Relaxed structures: NiCO3

A uniaxial stress strained NiCO3 along [1-100]. Positive strain is tensile. The atoms and the rest of the lattice relaxed, so that the only stress is the imposed one.

NiCO3 (R-3c), -1% uniaxial strain along [1-100], spin-polarized, not the ground state, relaxed in r2SCAN (VASP):
{"group": "C2/c", "cell": {"a": 7.885, "b": 4.611, "c": 5.558, "beta": 118.48}, "sites": [["C", "4e", 0, 0.2502, 0.75], ["Ni", "4d", 0.25, 0.25, 0.5], ["O", "4e", 0, 0.0294, 0.25], ["O", "8f", 0.1413, 0.3905, 0.75]]}

NiCO3 (R-3c), -1% uniaxial strain along [1-100], spin-polarized, not the ground state, relaxed in PBEsol (VASP):
{"group": "C2/c", "cell": {"a": 7.848, "b": 4.59, "c": 5.511, "beta": 118.62}, "sites": [["C", "4e", 0, 0.2502, 0.75], ["Ni", "4d", 0.25, 0.25, 0.5], ["O", "4e", 0, 0.0315, 0.25], ["O", "8f", 0.1423, 0.3916, 0.75]]}

NiCO3 (R-3c), +1% uniaxial strain along [1-100], spin-polarized, not the ground state, relaxed in r2SCAN (VASP):
{"group": "C2/c", "cell": {"a": 8.044, "b": 4.586, "c": 5.534, "beta": 118.75}, "sites": [["C", "4e", 0, 0.2499, 0.75], ["Ni", "4d", 0.25, 0.25, 0.5], ["O", "4e", 0, 0.0313, 0.25], ["O", "8f", 0.1392, 0.3899, 0.7502]]}

NiCO3 (R-3c), +1% uniaxial strain along [1-100], spin-polarized, not the ground state, relaxed in PBEsol (VASP):
{"group": "C2/c", "cell": {"a": 8.007, "b": 4.565, "c": 5.484, "beta": 118.87}, "sites": [["C", "4e", 0, 0.2499, 0.75], ["Ni", "4d", 0.25, 0.25, 0.5], ["O", "4e", 0, 0.0334, 0.25], ["O", "8f", 0.1402, 0.3909, 0.7501]]}

NiCO3 (R-3c), +2% uniaxial strain along [1-100], spin-polarized, not the ground state, relaxed in r2SCAN (VASP):
{"group": "C2/c", "cell": {"a": 8.124, "b": 4.574, "c": 5.524, "beta": 118.92}, "sites": [["C", "4e", 0, 0.2497, 0.75], ["Ni", "4d", 0.25, 0.25, 0.5], ["O", "4e", 0, 0.0322, 0.25], ["O", "8f", 0.1382, 0.3896, 0.7504]]}

NiCO3 (R-3c), +2% uniaxial strain along [1-100], spin-polarized, not the ground state, relaxed in PBEsol (VASP):
{"group": "C2/c", "cell": {"a": 8.086, "b": 4.553, "c": 5.473, "beta": 119.03}, "sites": [["C", "4e", 0, 0.2498, 0.75], ["Ni", "4d", 0.25, 0.25, 0.5], ["O", "4e", 0, 0.0343, 0.25], ["O", "8f", 0.1392, 0.3907, 0.7503]]}

NiCO3 (R-3c), +2% uniaxial strain along [1-100], other dimensions held, spin-polarized, not the ground state, relaxed in r2SCAN (VASP):
{"group": "C2/c", "cell": {"a": 8.124, "b": 4.598, "c": 5.571, "beta": 119.08}, "sites": [["C", "4e", 0, 0.25, 0.75], ["Ni", "4d", 0.25, 0.25, 0.5], ["O", "4e", 0, 0.4692, 0.25], ["O", "8f", 0.1382, 0.1106, 0.7503]]}

NiCO3 (R-3c), +2% uniaxial strain along [1-100], other dimensions held, spin-polarized, not the ground state, relaxed in PBEsol (VASP):
{"group": "C2/c", "cell": {"a": 8.086, "b": 4.577, "c": 5.522, "beta": 119.21}, "sites": [["C", "4e", 0, 0.25, 0.75], ["Ni", "4d", 0.25, 0.25, 0.5], ["O", "4e", 0, 0.4672, 0.25], ["O", "8f", 0.1392, 0.1095, 0.7502]]}
